Computed properties of Sn4Ge4Se7S5 (P1)

This crystal was derived from SnGeSe3 (P21/c) by replacing 41.7% of the Se by S in an ordered pattern.

Method
We optimised the atoms and lattice with plane-wave r2SCAN+rVV10 in VASP. We then ran the hybrid HSE06 (VASP) on the result. For comparison we relaxed it with rev-vdW-DF2 (VASP).

Computing times, on virtual CPUs of a shared Intel Xeon server
Method | k-points | One run
r2SCAN+rVV10 (VASP) | 3×2×3 | 4.8 min on 8 CPUs
rev-vdW-DF2 (VASP) | 3×2×3 | 3.4 min on 6 CPUs
r2SCAN-L (VASP) | 3×2×3 | 5.2 min on 4 CPUs
r2SCAN (VASP) | 3×2×3 | 6.9 min on 1 CPU
HSE12s (VASP) | 2×1×2 | 4.2 min on 12 CPUs
HSE06 (VASP) | 2×1×2 | 3.8 min on 12 CPUs
One run is the wall time to compute the 20-atom cell from scratch, at fixed geometry with those k-points, plus any analysis of its bands, orbitals and charges, which differs between methods.

The formation energy's elemental references include the S8 molecule.

Structure
The crystal is triclinic (P1). Its primitive cell in POSCAR format:
Sn4Ge4Se7S5
1.0
7.4338 -0.0024 -0.0311
-0.0033 10.8196 -0.0142
-1.8532 -0.0096 6.6791
Ge Se S Sn
4 7 5 4
Direct
0.3161 0.7167 0.4939
0.673 0.2843 0.5064
0.6822 0.2176 0.0095
0.324 0.7864 0.9886
0.0432 0.6766 0.9052
0.9542 0.1756 0.5929
0.2242 0.5099 0.4176
0.7629 0.491 0.5805
0.7752 0.0105 0.0802
0.2347 0.9929 0.9149
0.5306 0.7844 0.3178
0.9381 0.3299 0.0906
0.0603 0.8293 0.4099
0.4865 0.224 0.696
0.5111 0.7213 0.8057
0.485 0.2732 0.191
0.1398 0.0553 0.2906
0.8741 0.9327 0.7156
0.8608 0.5568 0.2092
0.1239 0.4318 0.7837

Properties
Method | Band gap (eV) | Formation energy (eV/atom) | Volume per atom (Å³) | Harmonic-mean electron mass (m_e)
r2SCAN+rVV10 | 1.37 | −0.417 | 26.83 | 0.986
HSE06 | 1.90 | n/a | n/a | n/a
rev-vdW-DF2 | 0.90 | −0.387 | 26.54 | 0.765

In r2SCAN+rVV10 the gap is indirect; the valence edge is mainly Se p and Sn s; the conduction edge is mainly Ge s and Se p.